Relaxed structures: Sb4Se4Br3Cl

In Sb4Se4Br3Cl, every Sb atom was replaced by P, As or Bi. Each began in the structure of Sb4Se4Br3Cl, and the atoms and the lattice relaxed within its symmetry.

Sb4Se4Br3Cl (Cm), relaxed in LDA (CP2K):
{"group": "Cm", "cell": {"a": 25.351, "b": 3.973, "c": 6.871, "beta": 105.71}, "sites": [["Br", "2a", 0.1747, 0, 0.1736], ["Br", "2a", 0.1756, 0.5, 0.6782], ["Br", "2a", 0.4228, 0.5, 0.9193], ["Cl", "2a", 0.4298, 0, 0.4318], ["Sb", "2a", 0.0007, 0, 0.3352], ["Sb", "2a", 0.0017, 0.5, 0.8329], ["Sb", "2a", 0.2535, 0.5, 0.4202], ["Sb", "2a", 0.255, 0, 0.9227], ["Se", "2a", 0.0638, 0.5, 0.2315], ["Se", "2a", 0.0647, 0, 0.7295], ["Se", "2a", 0.3166, 0, 0.6478], ["Se", "2a", 0.3176, 0.5, 0.1537]]}

P4Se4Br3Cl (Cm), unstable to distortion according to a learned potential, relaxed in rVV10 (our DFT code):
{"group": "Cm", "cell": {"a": 25.772, "b": 3.627, "c": 6.651, "beta": 103.78}, "sites": [["Br", "2a", 0.179, 0.5, 0.6973], ["Br", "2a", 0.1803, 0, 0.1692], ["Br", "2a", 0.4252, 0.5, 0.9166], ["Cl", "2a", 0.4356, 0, 0.4661], ["P", "2a", 0.0163, 0, 0.3229], ["P", "2a", 0.245, 0, 0.9547], ["P", "2a", 0.2628, 0.5, 0.4526], ["P", "2a", 0.49, 0, 0.769], ["Se", "2a", 0.0537, 0, 0.6936], ["Se", "2a", 0.0679, 0.5, 0.2283], ["Se", "2a", 0.3058, 0.5, 0.1587], ["Se", "2a", 0.3147, 0, 0.6472]]}

As4Se4Br3Cl (Cm), relaxed in rVV10 (our DFT code):
{"group": "Cm", "cell": {"a": 25.624, "b": 3.83, "c": 6.625, "beta": 104.98}, "sites": [["As", "2a", 0.245, 0.5, 0.0771], ["As", "2a", 0.246, 0, 0.5789], ["As", "2a", 0.498, 0, 0.1666], ["As", "2a", 0.4984, 0.5, 0.6646], ["Br", "2a", 0.0737, 0, 0.0756], ["Br", "2a", 0.3212, 0, 0.3195], ["Br", "2a", 0.3218, 0.5, 0.8221], ["Cl", "2a", 0.0671, 0.5, 0.5667], ["Se", "2a", 0.1864, 0, 0.8505], ["Se", "2a", 0.1871, 0.5, 0.3552], ["Se", "2a", 0.439, 0.5, 0.2734], ["Se", "2a", 0.4398, 0, 0.7732]]}

Bi4Se4Br3Cl (Cm), relaxed in rVV10 (our DFT code):
{"group": "Cm", "cell": {"a": 26.077, "b": 4.196, "c": 7.255, "beta": 106.14}, "sites": [["Bi", "2a", 0.0004, 0, 0.3346], ["Bi", "2a", 0.0017, 0.5, 0.8331], ["Bi", "2a", 0.2534, 0.5, 0.4201], ["Bi", "2a", 0.255, 0, 0.9229], ["Br", "2a", 0.175, 0, 0.1733], ["Br", "2a", 0.1759, 0.5, 0.6791], ["Br", "2a", 0.4232, 0.5, 0.9202], ["Cl", "2a", 0.4303, 0, 0.4317], ["Se", "2a", 0.0633, 0.5, 0.2311], ["Se", "2a", 0.0644, 0, 0.7291], ["Se", "2a", 0.3164, 0, 0.6472], ["Se", "2a", 0.3174, 0.5, 0.154]]}

Bi4Se4Br3Cl (Cm), relaxed in LDA (CP2K):
{"group": "Cm", "cell": {"a": 25.394, "b": 4.08, "c": 7.051, "beta": 106.11}, "sites": [["Bi", "2a", 0.245, 0.5, 0.0771], ["Bi", "2a", 0.2466, 0, 0.5796], ["Bi", "2a", 0.4982, 0, 0.1672], ["Bi", "2a", 0.4996, 0.5, 0.6654], ["Br", "2a", 0.0776, 0, 0.081], ["Br", "2a", 0.3249, 0, 0.3216], ["Br", "2a", 0.3258, 0.5, 0.8272], ["Cl", "2a", 0.0708, 0.5, 0.5694], ["Se", "2a", 0.1817, 0, 0.8453], ["Se", "2a", 0.1827, 0.5, 0.3516], ["Se", "2a", 0.4347, 0.5, 0.2701], ["Se", "2a", 0.4358, 0, 0.7681]]}

As4Se4Br3Cl (Cm), held on the lattice of Sb4Se4Br3Cl, relaxed in r2SCAN+D3(BJ) (our DFT code):
{"group": "Cm", "cell": {"a": 26.391, "b": 4.009, "c": 6.939, "beta": 105.22}, "sites": [["As", "2a", 0.0116, 0, 0.3219], ["As", "2a", 0.2467, 0, 0.9628], ["As", "2a", 0.2594, 0.5, 0.4497], ["As", "2a", 0.494, 0, 0.7691], ["Br", "2a", 0.1825, 0, 0.1738], ["Br", "2a", 0.1845, 0.5, 0.7264], ["Br", "2a", 0.4323, 0.5, 0.8832], ["Cl", "2a", 0.438, 0, 0.4571], ["Se", "2a", 0.0532, 0, 0.6851], ["Se", "2a", 0.0613, 0.5, 0.233], ["Se", "2a", 0.304, 0.5, 0.1717], ["Se", "2a", 0.3091, 0, 0.6426]]}

As4Se4Br3Cl (Cm), held on the lattice of Sb4Se4Br3Cl, relaxed in rVV10 (our DFT code):
{"group": "Cm", "cell": {"a": 26.039, "b": 4.086, "c": 7.07, "beta": 105.74}, "sites": [["As", "2a", 0.0035, 0.5, 0.2118], ["As", "2a", 0.2453, 0, 0.5665], ["As", "2a", 0.2474, 0.5, 0.0622], ["As", "2a", 0.4916, 0.5, 0.6734], ["Br", "2a", 0.0697, 0, 0.0987], ["Br", "2a", 0.3169, 0, 0.2961], ["Br", "2a", 0.3186, 0.5, 0.8162], ["Cl", "2a", 0.0636, 0.5, 0.5389], ["Se", "2a", 0.1916, 0, 0.8406], ["Se", "2a", 0.1918, 0.5, 0.3513], ["Se", "2a", 0.4396, 0, 0.7672], ["Se", "2a", 0.444, 0.5, 0.3005]]}
